Relaxed structures: CaIn2Te4

In CaIn2Te4, every In atom was replaced by Al or Tl. Each began in the structure of CaIn2Te4, and the atoms and the lattice relaxed within its symmetry.

CaIn2Te4 (Cccm), relaxed in PBEsol (our DFT code):
{"group": "Cccm", "cell": {"a": 7.111, "b": 11.347, "c": 11.423}, "sites": [["Ca", "4a", 0, 0, 0.25], ["In", "8l", 0.004, 0.2714, 0.5], ["Te", "8k", 0.25, 0.25, 0.3081], ["Te", "8l", 0.2176, 0.0609, 0]]}

CaIn2Te4 (Cccm), relaxed in LDA (CP2K):
{"group": "Cccm", "cell": {"a": 7.089, "b": 11.273, "c": 11.346}, "sites": [["Ca", "4a", 0, 0, 0.25], ["In", "8l", 0.0045, 0.2726, 0.5], ["Te", "8k", 0.25, 0.25, 0.3081], ["Te", "8l", 0.2162, 0.0614, 0]]}

CaAl2Te4 (Cccm), relaxed in PBEsol (our DFT code):
{"group": "Cccm", "cell": {"a": 6.683, "b": 11.284, "c": 11.298}, "sites": [["Al", "8l", 0.0017, 0.2597, 0.5], ["Ca", "4a", 0, 0, 0.25], ["Te", "8k", 0.25, 0.25, 0.3192], ["Te", "8l", 0.234, 0.0702, 0]]}

CaAl2Te4 (Cccm), relaxed in LDA (CP2K):
{"group": "Cccm", "cell": {"a": 6.652, "b": 11.238, "c": 11.244}, "sites": [["Al", "8l", 0.002, 0.261, 0.5], ["Ca", "4a", 0, 0, 0.25], ["Te", "8k", 0.25, 0.25, 0.3201], ["Te", "8l", 0.2323, 0.0714, 0]]}

CaTl2Te4 (Cccm), relaxed in PBEsol (our DFT code):
{"group": "Cccm", "cell": {"a": 7.185, "b": 11.329, "c": 11.504}, "sites": [["Ca", "4a", 0, 0, 0.25], ["Te", "8k", 0.25, 0.25, 0.3002], ["Te", "8l", 0.2019, 0.0547, 0], ["Tl", "8l", 0.008, 0.2835, 0.5]]}

CaTl2Te4 (Cccm), relaxed in LDA (CP2K):
{"group": "Cccm", "cell": {"a": 7.22, "b": 11.201, "c": 11.392}, "sites": [["Ca", "4a", 0, 0, 0.25], ["Te", "8k", 0.25, 0.25, 0.3001], ["Te", "8l", 0.2022, 0.0555, 0], ["Tl", "8l", 0.0086, 0.2838, 0.5]]}

CaTl2Te4 (Cccm), held on the lattice of CaIn2Te4, relaxed in r2SCAN (our DFT code):
{"group": "Cccm", "cell": {"a": 7.215, "b": 11.616, "c": 11.653}, "sites": [["Ca", "4a", 0, 0, 0.25], ["Te", "8k", 0.25, 0.25, 0.3052], ["Te", "8l", 0.2054, 0.0589, 0], ["Tl", "8l", 0.0058, 0.2819, 0.5]]}

CaTl2Te4 (Cccm), held on the lattice of CaIn2Te4, relaxed in PBEsol (our DFT code):
{"group": "Cccm", "cell": {"a": 7.113, "b": 11.344, "c": 11.421}, "sites": [["Ca", "4a", 0, 0, 0.25], ["Te", "8k", 0.25, 0.25, 0.2982], ["Te", "8l", 0.204, 0.053, 0], ["Tl", "8l", 0.0075, 0.2822, 0.5]]}

CaTl2Te4 (Cccm), held on the lattice of CaIn2Te4, relaxed in LDA (CP2K):
{"group": "Cccm", "cell": {"a": 7.09, "b": 11.272, "c": 11.344}, "sites": [["Ca", "4a", 0, 0, 0.25], ["Te", "8k", 0.25, 0.25, 0.298], ["Te", "8l", 0.2061, 0.0531, 0], ["Tl", "8l", 0.0073, 0.2807, 0.5]]}
